Relaxed structures: In6P3As2Sb

Hydrostatic pressure was applied to In6P3As2Sb. The atoms and the lattice relaxed at each pressure.

In6P3As2Sb (P-4m2), at 2 GPa, relaxed in PBEsol (GPAW):
{"group": "P-4m2", "cell": {"a": 4.231, "c": 17.909}, "sites": [["As", "2f", 0.5, 0.5, 0.1626], ["In", "2g", 0, 0.5, 0.0785], ["In", "2g", 0, 0.5, 0.4039], ["In", "2g", 0, 0.5, 0.7534], ["P", "1a", 0, 0, 0], ["P", "2e", 0, 0, 0.3253], ["Sb", "1c", 0.5, 0.5, 0.5]]}

In6P3As2Sb (P-4m2), at 4 GPa, relaxed in PBEsol (GPAW):
{"group": "P-4m2", "cell": {"a": 4.193, "c": 17.735}, "sites": [["As", "2f", 0.5, 0.5, 0.1626], ["In", "2g", 0, 0.5, 0.0785], ["In", "2g", 0, 0.5, 0.4038], ["In", "2g", 0, 0.5, 0.7534], ["P", "1a", 0, 0, 0], ["P", "2e", 0, 0, 0.3252], ["Sb", "1c", 0.5, 0.5, 0.5]]}

In6P3As2Sb (P-4m2), at 6 GPa, relaxed in PBEsol (GPAW):
{"group": "P-4m2", "cell": {"a": 4.16, "c": 17.586}, "sites": [["As", "2f", 0.5, 0.5, 0.1625], ["In", "2g", 0, 0.5, 0.0784], ["In", "2g", 0, 0.5, 0.4037], ["In", "2g", 0, 0.5, 0.7534], ["P", "1a", 0, 0, 0], ["P", "2e", 0, 0, 0.3252], ["Sb", "1c", 0.5, 0.5, 0.5]]}

In6P3As2Sb (P-4m2), at 8 GPa, relaxed in PBEsol (GPAW):
{"group": "P-4m2", "cell": {"a": 4.13, "c": 17.45}, "sites": [["As", "2f", 0.5, 0.5, 0.1625], ["In", "2g", 0, 0.5, 0.0784], ["In", "2g", 0, 0.5, 0.4035], ["In", "2g", 0, 0.5, 0.7534], ["P", "1a", 0, 0, 0], ["P", "2e", 0, 0, 0.3251], ["Sb", "1c", 0.5, 0.5, 0.5]]}
